Relaxed structures: MgSn4ZnO6

One point defect at a time was put into a sheet of MgSn4ZnO6: Sn vacancy (site 1 of 4); Zn-on-Sn antisite (site 2 of 4); Mg-on-Sn antisite (site 3 of 4). The perfect cell has 36 atoms. Its lattice was held, and the atoms relaxed.

A sheet of MgSn4ZnO6, relaxed in HSE06:
36
Lattice="8.164 8.0925 0 -8.164 8.0925 0 0 0 15.3243" pbc="T T F"
Sn -2.721 8.023 6.437
Sn 2.721 8.023 6.437
Sn 0 16.116 6.437
Sn -2.721 2.858 6.551
Sn 2.721 2.858 6.551
Sn 0 10.95 6.551
Mg 0 5.352 7.332
Mg -2.721 13.445 7.332
Mg 2.721 13.445 7.332
O -1.343 1.375 7.497
O 1.343 1.375 7.497
O -4.064 9.468 7.497
O -1.378 9.468 7.497
O 1.378 9.468 7.497
O 4.064 9.468 7.497
O -4.055 6.736 7.621
O -1.388 6.736 7.621
O 1.388 6.736 7.621
O 4.055 6.736 7.621
O -1.334 14.828 7.621
O 1.334 14.828 7.621
O -1.373 4.027 7.827
O 1.373 4.027 7.827
O -4.094 12.119 7.827
O -1.349 12.119 7.827
O 1.349 12.119 7.827
O 4.094 12.119 7.827
Zn -5.443 8.125 7.965
Zn 0 8.125 7.965
Zn 5.443 8.125 7.965
Sn 0 2.544 8.793
Sn -2.721 10.636 8.793
Sn 2.721 10.636 8.793
Sn -2.721 5.47 8.86
Sn 2.721 5.47 8.86
Sn 0 13.563 8.86

A sheet of MgSn4ZnO6, relaxed in PBEsol:
36
Lattice="8.1903 8.112 0 -8.1903 8.112 0 0 0 15.3243" pbc="T T F"
Sn -2.73 8.049 6.428
Sn 2.73 8.049 6.428
Sn 0 16.161 6.428
Sn -2.73 2.864 6.552
Sn 2.73 2.864 6.552
Sn 0 10.976 6.552
Mg 0 5.363 7.331
Mg -2.73 13.475 7.331
Mg 2.73 13.475 7.331
O -1.352 1.374 7.501
O 1.352 1.374 7.501
O -4.082 9.486 7.501
O -1.378 9.486 7.501
O 1.378 9.486 7.501
O 4.082 9.486 7.501
O -4.072 6.755 7.611
O -1.388 6.755 7.611
O 1.388 6.755 7.611
O 4.072 6.755 7.611
O -1.342 14.867 7.611
O 1.342 14.867 7.611
O -1.376 4.036 7.837
O 1.376 4.036 7.837
O -4.106 12.148 7.837
O -1.354 12.148 7.837
O 1.354 12.148 7.837
O 4.106 12.148 7.837
Zn -5.46 8.14 7.943
Zn 0 8.14 7.943
Zn 5.46 8.14 7.943
Sn 0 2.549 8.809
Sn -2.73 10.661 8.809
Sn 2.73 10.661 8.809
Sn -2.73 5.489 8.867
Sn 2.73 5.489 8.867
Sn 0 13.601 8.867

A sheet of MgSn4ZnO6, relaxed in r2SCAN:
36
Lattice="8.1485 8.0705 0 -8.1485 8.0705 0 0 0 15.3243" pbc="T T F"
Sn -2.716 8.001 6.419
Sn 2.716 8.001 6.419
Sn 0 16.072 6.419
Sn -2.716 2.86 6.55
Sn 2.716 2.86 6.55
Sn 0 10.93 6.55
Mg 0 5.333 7.328
Mg -2.716 13.403 7.328
Mg 2.716 13.403 7.328
O -1.341 1.372 7.487
O 1.341 1.372 7.487
O -4.058 9.443 7.487
O -1.375 9.443 7.487
O 1.375 9.443 7.487
O 4.058 9.443 7.487
O -4.047 6.718 7.613
O -1.386 6.718 7.613
O 1.386 6.718 7.613
O 4.047 6.718 7.613
O -1.33 14.789 7.613
O 1.33 14.789 7.613
O -1.371 4.013 7.847
O 1.371 4.013 7.847
O -4.087 12.083 7.847
O -1.346 12.083 7.847
O 1.346 12.083 7.847
O 4.087 12.083 7.847
Zn -5.432 8.102 7.952
Zn 0 8.102 7.952
Zn 5.432 8.102 7.952
Sn 0 2.526 8.808
Sn -2.716 10.597 8.808
Sn 2.716 10.597 8.808
Sn -2.716 5.465 8.875
Sn 2.716 5.465 8.875
Sn 0 13.535 8.875

A sheet of MgSn4ZnO6, relaxed in r2SCAN+D3(BJ):
36
Lattice="8.1299 8.0484 0 -8.1299 8.0484 0 0 0 15.3243" pbc="T T F"
Sn -2.71 7.979 6.413
Sn 2.71 7.979 6.413
Sn 0 16.027 6.413
Sn -2.71 2.857 6.549
Sn 2.71 2.857 6.549
Sn 0 10.905 6.549
Mg 0 5.316 7.325
Mg -2.71 13.364 7.325
Mg 2.71 13.364 7.325
O -1.338 1.37 7.482
O 1.338 1.37 7.482
O -4.048 9.418 7.482
O -1.372 9.418 7.482
O 1.372 9.418 7.482
O 4.048 9.418 7.482
O -4.036 6.699 7.611
O -1.384 6.699 7.611
O 1.384 6.699 7.611
O 4.036 6.699 7.611
O -1.326 14.748 7.611
O 1.326 14.748 7.611
O -1.368 4 7.855
O 1.368 4 7.855
O -4.078 12.049 7.855
O -1.342 12.049 7.855
O 1.342 12.049 7.855
O 4.078 12.049 7.855
Zn -5.42 8.081 7.954
Zn 0 8.081 7.954
Zn 5.42 8.081 7.954
Sn 0 2.515 8.811
Sn -2.71 10.563 8.811
Sn 2.71 10.563 8.811
Sn -2.71 5.454 8.881
Sn 2.71 5.454 8.881
Sn 0 13.502 8.881

A neutral Sn vacancy (site 1 of 4) in a sheet of MgSn4ZnO6, 36-atom cell, spin-polarized, relaxed in HSE06:
35
Lattice="8.164 8.0925 0 -8.164 8.0925 0 0 0 15.3243" pbc="T T F"
Sn -2.691 8.07 6.387
Sn 2.691 8.07 6.387
Sn 0 16.101 6.466
Sn 0 11.132 6.643
Sn -2.775 2.765 6.8
Sn 2.775 2.765 6.8
Mg 0 5.395 7.236
O -6.666 9.36 7.202
O 6.666 9.36 7.202
O -1.597 4.283 7.421
O 1.597 4.283 7.421
O -4.042 6.597 7.409
O 4.042 6.597 7.409
O -1.366 9.597 7.43
O 1.366 9.597 7.43
Mg -2.657 13.376 7.414
Mg 2.657 13.376 7.414
O -1.363 6.891 7.621
O 1.363 6.891 7.621
O -4.005 9.352 7.633
O 4.005 9.352 7.633
O -1.334 14.806 7.821
O 1.334 14.806 7.821
Zn -5.415 8.023 7.926
Zn 5.415 8.023 7.926
Zn 0 8.26 7.947
O -3.98 11.959 7.895
O 3.98 11.959 7.895
O -1.304 12.138 8.067
O 1.304 12.138 8.067
Sn -2.703 5.536 8.708
Sn 2.703 5.536 8.708
Sn -2.617 10.575 8.899
Sn 2.617 10.575 8.899
Sn 0 13.634 9.098

A neutral Sn vacancy (site 1 of 4) in a sheet of MgSn4ZnO6, 36-atom cell, spin-polarized, relaxed in PBEsol:
35
Lattice="8.1903 8.112 0 -8.1903 8.112 0 0 0 15.3243" pbc="T T F"
Sn -2.704 8.113 6.385
Sn 2.704 8.113 6.385
Sn 0 16.085 6.44
Sn 0 11.181 6.69
Sn -2.805 2.778 6.751
Sn 2.805 2.778 6.751
O -6.67 9.351 7.1
O 6.67 9.351 7.1
Mg 0 5.405 7.23
O -1.598 4.283 7.423
O 1.598 4.283 7.423
O -4.065 6.61 7.358
O 4.065 6.61 7.358
Mg -2.654 13.407 7.432
Mg 2.654 13.407 7.432
O -1.369 9.628 7.458
O 1.369 9.628 7.458
O -1.363 6.912 7.604
O 1.363 6.912 7.604
O -4.022 9.37 7.683
O 4.022 9.37 7.683
Zn -5.435 8.044 7.881
Zn 5.435 8.044 7.881
Zn 0 8.279 7.925
O -3.993 11.997 7.924
O 3.993 11.997 7.924
O -1.34 14.851 7.853
O 1.34 14.851 7.853
O -1.308 12.175 8.133
O 1.308 12.175 8.133
Sn -2.728 5.545 8.682
Sn 2.728 5.545 8.682
Sn -2.639 10.597 8.939
Sn 2.639 10.597 8.939
Sn 0 13.682 9.155

A neutral Sn vacancy (site 1 of 4) in a sheet of MgSn4ZnO6, 36-atom cell, spin-polarized, relaxed in r2SCAN:
35
Lattice="8.1485 8.0705 0 -8.1485 8.0705 0 0 0 15.3243" pbc="T T F"
Sn -2.684 8.047 6.369
Sn 2.684 8.047 6.369
Sn 0 16.048 6.46
Sn 0 11.136 6.658
Sn -2.773 2.756 6.777
Sn 2.773 2.756 6.777
Mg 0 5.395 7.238
O -6.659 9.334 7.214
O 6.659 9.334 7.214
O -1.595 4.281 7.415
O 1.595 4.281 7.415
O -4.036 6.562 7.375
O 4.036 6.562 7.375
O -1.363 9.591 7.412
O 1.363 9.591 7.412
Mg -2.642 13.328 7.407
Mg 2.642 13.328 7.407
O -1.363 6.891 7.633
O 1.363 6.891 7.633
O -3.99 9.304 7.633
O 3.99 9.304 7.633
O -1.329 14.766 7.823
O 1.329 14.766 7.823
Zn -5.402 7.993 7.916
Zn 5.402 7.993 7.916
Zn 0 8.258 7.939
O -3.967 11.913 7.901
O 3.967 11.913 7.901
O -1.3 12.108 8.117
O 1.3 12.108 8.117
Sn -2.711 5.523 8.705
Sn 2.711 5.523 8.705
Sn -2.613 10.528 8.913
Sn 2.613 10.528 8.913
Sn 0 13.61 9.135

A neutral Sn vacancy (site 1 of 4) in a sheet of MgSn4ZnO6, 36-atom cell, spin-polarized, relaxed in r2SCAN+D3(BJ):
35
Lattice="8.1299 8.0484 0 -8.1299 8.0484 0 0 0 15.3243" pbc="T T F"
Sn -2.681 8.025 6.361
Sn 2.681 8.025 6.361
Sn 0 15.992 6.461
Sn 0 11.118 6.662
Sn -2.771 2.749 6.772
Sn 2.771 2.749 6.772
Mg 0 5.383 7.233
O -6.644 9.306 7.199
O 6.644 9.306 7.199
O -1.591 4.268 7.414
O 1.591 4.268 7.414
O -4.027 6.541 7.362
O 4.027 6.541 7.362
O -1.361 9.572 7.403
O 1.361 9.572 7.403
Mg -2.632 13.29 7.409
Mg 2.632 13.29 7.409
O -1.362 6.876 7.627
O 1.362 6.876 7.627
O -3.98 9.277 7.636
O 3.98 9.277 7.636
O -1.325 14.727 7.84
O 1.325 14.727 7.84
Zn -5.39 7.972 7.922
Zn 5.39 7.972 7.922
Zn 0 8.242 7.933
O -3.957 11.88 7.908
O 3.957 11.88 7.908
O -1.295 12.075 8.132
O 1.295 12.075 8.132
Sn -2.707 5.509 8.703
Sn 2.707 5.509 8.703
Sn -2.606 10.493 8.917
Sn 2.606 10.493 8.917
Sn 0 13.573 9.155

A neutral Zn-on-Sn antisite (site 2 of 4) in a sheet of MgSn4ZnO6, 36-atom cell, relaxed in HSE06:
36
Lattice="8.164 8.0925 0 -8.164 8.0925 0 0 0 15.3243" pbc="T T F"
Sn -2.708 8.021 6.29
Sn -0.014 16.114 6.29
Sn 2.721 2.901 6.418
Sn -2.754 2.815 6.587
Sn 0.032 10.908 6.587
Mg -5.443 5.415 7.235
O 1.346 1.41 7.309
Mg 0.02 5.325 7.349
O -4.068 9.502 7.309
Mg -2.741 13.418 7.349
O -1.313 1.307 7.44
O -1.394 6.679 7.438
O -1.409 9.399 7.44
O -1.328 14.772 7.438
O -6.836 6.792 7.503
O -4.049 6.792 7.503
Zn 2.721 8.081 7.493
O 1.338 9.523 7.715
O 4.105 9.523 7.715
O -1.365 3.971 7.821
O 1.391 4.001 7.764
O -4.078 4.109 7.788
Zn -5.443 8.177 7.808
O -4.112 12.093 7.764
O -1.356 12.064 7.821
O 1.357 12.202 7.788
O 1.351 6.704 7.886
O 4.092 6.704 7.886
Zn -0.052 8.091 7.977
Zn 5.494 8.091 7.977
Sn 0.043 2.485 8.71
Sn -2.764 10.578 8.71
Sn -2.718 5.527 8.765
Sn -0.003 13.62 8.765
Sn 2.721 10.814 8.882
Sn 2.721 5.31 8.955

A neutral Zn-on-Sn antisite (site 2 of 4) in a sheet of MgSn4ZnO6, 36-atom cell, relaxed in PBEsol:
36
Lattice="8.1903 8.112 0 -8.1903 8.112 0 0 0 15.3243" pbc="T T F"
Sn -2.713 8.055 6.277
Sn -0.017 16.167 6.277
Sn 2.73 2.897 6.406
Sn -2.759 2.822 6.591
Sn 0.029 10.935 6.591
Mg -5.46 5.417 7.229
O 1.354 1.402 7.316
Mg 0.024 5.344 7.346
O -4.084 9.514 7.316
Mg -2.755 13.456 7.346
O -1.387 6.709 7.414
O -1.343 14.821 7.414
O -1.323 1.316 7.457
O -6.857 6.803 7.478
O -4.064 6.803 7.478
Zn 2.73 8.094 7.524
O -1.408 9.428 7.457
O 1.344 9.529 7.712
O 4.117 9.529 7.712
O -1.367 3.995 7.834
O 1.396 4.009 7.752
O -4.092 4.112 7.801
Zn -5.46 8.183 7.778
O -4.126 12.121 7.752
O -1.363 12.107 7.834
O 1.362 12.224 7.801
O 1.356 6.724 7.911
O 4.104 6.724 7.911
Zn -0.05 8.111 7.962
Zn 5.51 8.111 7.962
Sn 0.049 2.498 8.725
Sn -2.78 10.61 8.725
Sn -2.722 5.551 8.764
Sn -0.008 13.663 8.764
Sn 2.73 10.83 8.894
Sn 2.73 5.309 8.968

A neutral Zn-on-Sn antisite (site 2 of 4) in a sheet of MgSn4ZnO6, 36-atom cell, relaxed in r2SCAN:
36
Lattice="8.1485 8.0705 0 -8.1485 8.0705 0 0 0 15.3243" pbc="T T F"
Sn -2.704 8.003 6.263
Sn -0.012 16.073 6.263
Sn 2.716 2.904 6.418
Sn -2.752 2.816 6.586
Sn 0.036 10.887 6.586
Mg -5.432 5.395 7.229
O 1.344 1.406 7.298
Mg 0.024 5.305 7.344
O -4.06 9.476 7.298
Mg -2.74 13.376 7.344
O -1.312 1.304 7.426
O -1.388 6.661 7.409
O -1.404 9.374 7.426
O -1.328 14.732 7.409
O -6.825 6.774 7.489
O -4.039 6.774 7.489
Zn 2.716 8.06 7.508
O 1.334 9.496 7.716
O 4.098 9.496 7.716
O -1.362 3.959 7.835
O 1.39 3.984 7.788
O -4.07 4.098 7.811
Zn -5.432 8.153 7.791
O -1.354 12.03 7.835
O -4.106 12.054 7.788
O 1.354 12.169 7.811
O 1.349 6.685 7.898
O 4.084 6.685 7.898
Zn -0.054 8.067 7.964
Zn 5.486 8.067 7.964
Sn 0.041 2.465 8.722
Sn -2.757 10.535 8.722
Sn -2.707 5.528 8.771
Sn -0.01 13.598 8.771
Sn 2.716 10.782 8.905
Sn 2.716 5.294 8.985

A neutral Zn-on-Sn antisite (site 2 of 4) in a sheet of MgSn4ZnO6, 36-atom cell, relaxed in r2SCAN+D3(BJ):
36
Lattice="8.1299 8.0484 0 -8.1299 8.0484 0 0 0 15.3243" pbc="T T F"
Sn -2.699 7.979 6.252
Sn -0.011 16.028 6.252
Sn 2.71 2.915 6.423
Sn -2.743 2.809 6.583
Sn 0.033 10.857 6.583
Mg -5.42 5.388 7.224
O 1.34 1.413 7.283
Mg 0.028 5.283 7.345
O -4.05 9.461 7.283
Mg -2.738 13.331 7.345
O -1.386 6.631 7.392
O -1.403 9.339 7.421
O 6.823 9.339 7.421
O -1.324 14.679 7.392
O -6.811 6.766 7.491
O -4.029 6.766 7.491
Zn 2.71 8.038 7.509
O 1.33 9.474 7.714
O 4.09 9.474 7.714
O -1.355 3.937 7.842
O 1.39 3.972 7.813
O -4.058 4.094 7.807
Zn -5.42 8.144 7.79
O -4.1 12.02 7.813
O -1.355 11.985 7.842
O 1.349 12.142 7.807
O 1.345 6.666 7.908
O 4.075 6.666 7.908
Zn -0.056 8.04 7.964
Zn 5.476 8.04 7.964
Sn 0.042 2.446 8.727
Sn -2.752 10.495 8.727
Sn -2.698 5.517 8.769
Sn -0.012 13.566 8.769
Sn 2.71 10.758 8.904
Sn 2.71 5.283 9.007

A neutral Mg-on-Sn antisite (site 3 of 4) in a sheet of MgSn4ZnO6, 36-atom cell, relaxed in HSE06:
36
Lattice="8.164 8.0925 0 -8.164 8.0925 0 0 0 15.3243" pbc="T T F"
Sn 2.721 8.022 6.279
Sn -2.75 2.891 6.479
Sn -2.748 8.057 6.478
Sn 0.029 10.984 6.479
Sn 0.027 16.15 6.478
Mg -0.009 5.371 7.326
Mg 2.721 13.374 7.302
Mg -2.712 13.464 7.326
O -1.38 1.452 7.432
O -1.342 9.544 7.432
O 1.396 9.452 7.364
O 4.047 9.452 7.364
Mg 2.721 2.72 7.47
O 1.394 6.737 7.462
O 4.048 6.737 7.462
O -4.059 6.661 7.582
O 1.338 14.753 7.582
O 1.313 1.307 7.654
O -1.386 6.799 7.658
O 6.829 6.799 7.658
O -4.034 9.4 7.654
O -1.417 4.084 7.76
O 1.358 12.06 7.831
O 4.084 12.06 7.831
O -1.305 12.177 7.76
O 1.329 4.041 7.903
Zn 0.024 8.152 7.875
Zn 5.419 8.152 7.875
O -4.051 12.134 7.903
Zn -5.443 8.035 7.994
Sn 2.721 10.559 8.732
Sn -0.119 2.584 8.804
Sn -2.739 5.46 8.849
Sn 2.721 5.567 8.783
Sn -2.602 10.677 8.804
Sn 0.017 13.553 8.849

A neutral Mg-on-Sn antisite (site 3 of 4) in a sheet of MgSn4ZnO6, 36-atom cell, relaxed in PBEsol:
36
Lattice="8.1903 8.112 0 -8.1903 8.112 0 0 0 15.3243" pbc="T T F"
Sn 2.73 8.053 6.26
Sn -2.769 2.901 6.477
Sn -2.755 8.078 6.473
Sn 0.038 11.013 6.477
Sn 0.025 16.19 6.473
Mg -0.01 5.384 7.326
Mg 2.73 13.4 7.309
Mg -2.72 13.496 7.326
O -1.391 1.451 7.421
O 1.396 6.756 7.434
O 4.064 6.756 7.434
O 1.397 9.471 7.371
O 4.063 9.471 7.371
O -1.339 9.563 7.421
Mg 2.73 2.728 7.49
O -4.076 6.677 7.577
O 1.346 14.789 7.577
O 1.32 1.306 7.658
O -1.384 6.82 7.666
O 6.844 6.82 7.666
O -4.05 9.418 7.658
O -1.422 4.093 7.759
O -1.308 12.205 7.759
O 1.332 4.054 7.918
Zn 0.026 8.169 7.851
Zn 5.434 8.169 7.851
O 1.363 12.086 7.853
O 4.097 12.086 7.853
O -4.062 12.166 7.918
Zn -5.46 8.052 7.97
Sn -0.128 2.588 8.812
Sn 2.73 5.596 8.78
Sn 2.73 10.577 8.756
Sn -2.603 10.7 8.812
Sn -2.748 5.475 8.862
Sn 0.018 13.587 8.862

A neutral Mg-on-Sn antisite (site 3 of 4) in a sheet of MgSn4ZnO6, 36-atom cell, relaxed in r2SCAN:
36
Lattice="8.1485 8.0705 0 -8.1485 8.0705 0 0 0 15.3243" pbc="T T F"
Sn 2.716 8.004 6.251
Sn -2.753 2.901 6.482
Sn -2.739 8.034 6.466
Sn 0.037 10.972 6.482
Sn 0.023 16.104 6.466
Mg -0.015 5.359 7.321
Mg 2.716 13.319 7.301
Mg -2.701 13.429 7.321
O -1.38 1.46 7.416
O 1.392 6.719 7.438
O 4.04 6.719 7.438
O 1.394 9.426 7.352
O 4.039 9.426 7.352
O -1.336 9.531 7.416
Mg 2.716 2.707 7.469
O -4.05 6.63 7.568
O 1.333 14.7 7.568
O -1.383 6.794 7.67
O 6.815 6.794 7.67
O -6.841 9.363 7.653
O -4.024 9.363 7.653
O -1.422 4.082 7.78
O -1.294 12.152 7.78
O 1.322 4.027 7.904
Zn 0.027 8.135 7.863
Zn 5.405 8.135 7.863
O 1.357 12.014 7.87
O 4.075 12.014 7.87
O -4.039 12.098 7.904
Zn -5.432 8 7.98
Sn -0.124 2.572 8.814
Sn 2.716 5.563 8.778
Sn 2.716 10.507 8.755
Sn -2.592 10.643 8.814
Sn -2.739 5.455 8.874
Sn 0.023 13.526 8.874

A neutral Mg-on-Sn antisite (site 3 of 4) in a sheet of MgSn4ZnO6, 36-atom cell, relaxed in r2SCAN+D3(BJ):
36
Lattice="8.1299 8.0484 0 -8.1299 8.0484 0 0 0 15.3243" pbc="T T F"
Sn 2.71 7.983 6.24
Sn -2.751 2.903 6.484
Sn -2.732 8.01 6.46
Sn 0.041 10.951 6.484
Sn 0.022 16.059 6.46
Mg -0.018 5.345 7.318
O 1.392 9.402 7.346
O 4.028 9.402 7.346
Mg 2.71 13.272 7.3
Mg -2.692 13.393 7.318
O -1.377 1.464 7.407
O 1.39 6.701 7.429
O 4.03 6.701 7.429
O -1.333 9.512 7.407
Mg 2.71 2.697 7.464
O -4.039 6.604 7.56
O 1.329 14.652 7.56
O -1.381 6.781 7.677
O 6.801 6.781 7.677
O -6.826 9.332 7.651
O -4.014 9.332 7.651
O -1.423 4.075 7.79
O -1.287 12.124 7.79
O 1.317 4.014 7.903
Zn 0.028 8.117 7.865
Zn 5.392 8.117 7.865
O 1.355 11.975 7.889
O 4.065 11.975 7.889
O -4.027 12.062 7.903
Zn -5.42 7.971 7.979
Sn -0.125 2.563 8.815
Sn 2.71 5.551 8.774
Sn 2.71 10.467 8.764
Sn -2.585 10.611 8.815
Sn -2.736 5.446 8.884
Sn 0.026 13.494 8.884
